Computed properties of Co6ZnCd2Si3 (Cmmm)

Co6ZnCd2Si3 was built from Co2ZnSi (P4/mmm) by replacing 66.7% of the Zn by Cd in an ordered pattern.

How was it computed?
Our DFT code relaxed the cell in r2SCAN, with our DFT code's soft PAW datasets, plane waves to 500 eV, Gaussian smearing of 0.1 eV. A copy was also relaxed with the hybrid HSE12 (our DFT code) and PBEsol (our DFT code).

Computing times, on virtual CPUs of a shared AMD EPYC server
Method | k-points | One run
r2SCAN (our DFT code) | 8×5×8 | 1.8 min on 1 CPU
r2SCAN (VASP) | 8×5×8 | not given
PBEsol (our DFT code) | 8×5×8 | 80 s on 1 CPU
r2SCAN+rVV10 (our DFT code) | 8×5×8 | 59 s on 1 CPU
HSE12 (our DFT code) | 8×5×8 | 1.9 min on 8 CPUs
PBEsol+DMFT (w2dynamics) | 10×10×6 | not given
One run is the wall time to compute the 12-atom cell from scratch, at fixed geometry with those k-points, plus any analysis of its bands, orbitals and charges, which differs between methods. DMFT's k-points and times are for primitive cells, which can have fewer atoms, and one run covers its bands and all the iterations of its loop.

The properties listed below are for a state with no moment on Co. HSE12 tends to make a metal's bands too wide and its moments too large, so a GGA is often nearer to measurement. HSE12 is a refit of the screened hybrid HSE06, with more exact exchange. The density of states is a broadened average over interpolated bands, and can be 20% or more from the value at the Fermi level itself.

Where are the atoms?
The crystal is orthorhombic (Cmmm). Its primitive cell in POSCAR format:
Co6ZnCd2Si3
1.0
-2.7156 -2.7156 0
0 0 -6.4382
5.4313 -2.7158 0
Si Co Cd Zn
3 6 2 1
Direct
0.4998 0.5 0.9995
0.8336 0.5 0.6671
0.1667 0.5 0.3333
0.0015 0.7024 0.003
0.3319 0.7024 0.6637
0.6667 0.7033 0.3333
0.0015 0.2976 0.003
0.3319 0.2976 0.6637
0.6667 0.2967 0.3333
0.5047 0 0.0094
0.8286 0 0.6572
0.1667 0 0.3333

What does the calculation predict?
Formation energy (eV/atom): r2SCAN gives −0.133, PBEsol gives −0.322
Volume per atom (Å³): r2SCAN gives 11.87, HSE12 gives 11.76, PBEsol gives 11.78
Bulk modulus (GPa): r2SCAN gives 183, PBEsol gives 186
Density of states within 0.4 eV of E_F (states/eV per atom): r2SCAN gives 0.55, HSE12 gives 0.27, PBEsol gives 0.64

It has no band gap in r2SCAN, and the states at the Fermi level are mainly Co d. It has none in HSE12 either. Dynamical mean-field theory (PBEsol+DMFT in w2dynamics; U = 7.3 eV and J = 0.88 eV on Co d) describes the paramagnet at 600 K. Such results depend on U and J. The paramagnet is a Fermi liquid. It has a mass enhancement of 1.5 and no large unscreened d moment.

What is known of its stability?
At 0 K, PBEsol finds no imaginary vibration at the zone centre. Its r2SCAN energy of mixing from Co2ZnSi and Co2CdSi in the P4/mmm structure is +16 meV/atom.